Relaxed structures: LaY4Al5

One point defect at a time was put into LaY4Al5: Y-on-Al antisite (14-fold site); Y vacancy (site 1 of 2); Y vacancy (site 2 of 2). The perfect cell has 40 atoms. Its lattice was held, and the atoms relaxed.

LaY4Al5 (P4/mmm), relaxed in PBEsol:
{"group": "P4/mmm", "cell": {"a": 3.595, "c": 18.075}, "sites": [["Al", "1d", 0.5, 0.5, 0.5], ["Al", "2h", 0.5, 0.5, 0.112], ["Al", "2h", 0.5, 0.5, 0.3047], ["La", "1a", 0, 0, 0], ["Y", "2g", 0, 0, 0.2074], ["Y", "2g", 0, 0, 0.4025]]}

A neutral Y-on-Al antisite (14-fold site) in LaY4Al5 (P4/mmm), 40-atom cell, relaxed in r2SCAN:
{"group": "I4mm", "cell": {"a": 7.292, "c": 36.453}, "sites": [["Al", "2a", 0, 0, 0.0063], ["Al", "2a", 0, 0, 0.0956], ["Al", "2a", 0, 0, 0.1937], ["Al", "2a", 0, 0, 0.3091], ["Al", "2a", 0, 0, 0.4952], ["Al", "2a", 0, 0, 0.601], ["Al", "2a", 0, 0, 0.6916], ["Al", "2a", 0, 0, 0.8024], ["Al", "2a", 0, 0, 0.9017], ["Al", "4b", 0, 0.5, 0.0028], ["Al", "4b", 0, 0.5, 0.098], ["Al", "4b", 0, 0.5, 0.1927], ["Al", "4b", 0, 0.5, 0.3041], ["Al", "4b", 0, 0.5, 0.4025], ["La", "8c", 0.248, 0.248, 0.2483], ["Y", "2a", 0, 0, 0.4037], ["Y", "8c", 0.2399, 0.2399, 0.9538], ["Y", "8c", 0.2428, 0.2428, 0.8514], ["Y", "8c", 0.243, 0.243, 0.5503], ["Y", "8c", 0.2469, 0.2469, 0.1461]]}

A neutral Y-on-Al antisite (14-fold site) in LaY4Al5 (P4/mmm), 40-atom cell, relaxed in PBEsol:
{"group": "I4mm", "cell": {"a": 7.191, "c": 36.151}, "sites": [["Al", "2a", 0, 0, 0.0052], ["Al", "2a", 0, 0, 0.0965], ["Al", "2a", 0, 0, 0.1938], ["Al", "2a", 0, 0, 0.308], ["Al", "2a", 0, 0, 0.4962], ["Al", "2a", 0, 0, 0.6003], ["Al", "2a", 0, 0, 0.6928], ["Al", "2a", 0, 0, 0.8024], ["Al", "2a", 0, 0, 0.9015], ["Al", "4b", 0, 0.5, 0.0025], ["Al", "4b", 0, 0.5, 0.0982], ["Al", "4b", 0, 0.5, 0.1933], ["Al", "4b", 0, 0.5, 0.3038], ["Al", "4b", 0, 0.5, 0.4024], ["La", "8c", 0.2477, 0.2477, 0.2484], ["Y", "2a", 0, 0, 0.4035], ["Y", "8c", 0.2412, 0.2412, 0.9534], ["Y", "8c", 0.2439, 0.2439, 0.8513], ["Y", "8c", 0.2443, 0.2443, 0.5502], ["Y", "8c", 0.248, 0.248, 0.1464]]}

A neutral Y vacancy (site 1 of 2) in LaY4Al5 (P4/mmm), 40-atom cell, relaxed in r2SCAN:
{"group": "I4mm", "cell": {"a": 7.292, "c": 36.453}, "sites": [["Al", "8c", 0.2005, 0.2005, 0.0633], ["Al", "8c", 0.2137, 0.2137, 0.1457], ["Al", "8c", 0.2253, 0.2253, 0.4459], ["Al", "8c", 0.2397, 0.2397, 0.7483], ["Al", "8c", 0.2429, 0.2429, 0.8476], ["La", "2a", 0, 0, 0.5097], ["La", "2a", 0, 0, 0.9934], ["La", "4b", 0, 0.5, 0.003], ["Y", "2a", 0, 0, 0.2052], ["Y", "2a", 0, 0, 0.2978], ["Y", "2a", 0, 0, 0.3911], ["Y", "2a", 0, 0, 0.602], ["Y", "2a", 0, 0, 0.6935], ["Y", "2a", 0, 0, 0.7988], ["Y", "2a", 0, 0, 0.9013], ["Y", "4b", 0, 0.5, 0.1033], ["Y", "4b", 0, 0.5, 0.1983], ["Y", "4b", 0, 0.5, 0.2981], ["Y", "4b", 0, 0.5, 0.3975]]}

A neutral Y vacancy (site 1 of 2) in LaY4Al5 (P4/mmm), 40-atom cell, relaxed in PBEsol:
{"group": "I4mm", "cell": {"a": 7.191, "c": 36.151}, "sites": [["Al", "8c", 0.203, 0.203, 0.0625], ["Al", "8c", 0.214, 0.214, 0.1457], ["Al", "8c", 0.228, 0.228, 0.4463], ["Al", "8c", 0.2393, 0.2393, 0.7482], ["Al", "8c", 0.2439, 0.2439, 0.8479], ["La", "2a", 0, 0, 0.5093], ["La", "2a", 0, 0, 0.9941], ["La", "4b", 0, 0.5, 0.003], ["Y", "2a", 0, 0, 0.2051], ["Y", "2a", 0, 0, 0.2978], ["Y", "2a", 0, 0, 0.3921], ["Y", "2a", 0, 0, 0.6018], ["Y", "2a", 0, 0, 0.6932], ["Y", "2a", 0, 0, 0.7991], ["Y", "2a", 0, 0, 0.9013], ["Y", "4b", 0, 0.5, 0.103], ["Y", "4b", 0, 0.5, 0.1982], ["Y", "4b", 0, 0.5, 0.2982], ["Y", "4b", 0, 0.5, 0.3977]]}

A neutral Y vacancy (site 2 of 2) in LaY4Al5 (P4/mmm), 40-atom cell, relaxed in r2SCAN:
{"group": "I4mm", "cell": {"a": 7.292, "c": 36.453}, "sites": [["Al", "8c", 0.2137, 0.2137, 0.1586], ["Al", "8c", 0.2205, 0.2205, 0.2448], ["Al", "8c", 0.2227, 0.2227, 0.5581], ["Al", "8c", 0.2341, 0.2341, 0.9431], ["Al", "8c", 0.2487, 0.2487, 0.8457], ["La", "2a", 0, 0, 0.0046], ["La", "2a", 0, 0, 0.4938], ["La", "4b", 0, 0.5, 0.0004], ["Y", "2a", 0, 0, 0.097], ["Y", "2a", 0, 0, 0.3011], ["Y", "2a", 0, 0, 0.3977], ["Y", "2a", 0, 0, 0.6148], ["Y", "2a", 0, 0, 0.7028], ["Y", "2a", 0, 0, 0.7934], ["Y", "2a", 0, 0, 0.8919], ["Y", "4b", 0, 0.5, 0.1069], ["Y", "4b", 0, 0.5, 0.2016], ["Y", "4b", 0, 0.5, 0.2962], ["Y", "4b", 0, 0.5, 0.3951]]}

A neutral Y vacancy (site 2 of 2) in LaY4Al5 (P4/mmm), 40-atom cell, relaxed in PBEsol:
{"group": "I4mm", "cell": {"a": 7.191, "c": 36.151}, "sites": [["Al", "8c", 0.2125, 0.2125, 0.1582], ["Al", "8c", 0.2174, 0.2174, 0.2445], ["Al", "8c", 0.2253, 0.2253, 0.5578], ["Al", "8c", 0.2384, 0.2384, 0.9438], ["Al", "8c", 0.2455, 0.2455, 0.8459], ["La", "2a", 0, 0, 0.0039], ["La", "2a", 0, 0, 0.4951], ["La", "4b", 0, 0.5, 0.0005], ["Y", "2a", 0, 0, 0.0967], ["Y", "2a", 0, 0, 0.302], ["Y", "2a", 0, 0, 0.3971], ["Y", "2a", 0, 0, 0.6143], ["Y", "2a", 0, 0, 0.7024], ["Y", "2a", 0, 0, 0.7927], ["Y", "2a", 0, 0, 0.8938], ["Y", "4b", 0, 0.5, 0.1066], ["Y", "4b", 0, 0.5, 0.2013], ["Y", "4b", 0, 0.5, 0.2962], ["Y", "4b", 0, 0.5, 0.3954]]}
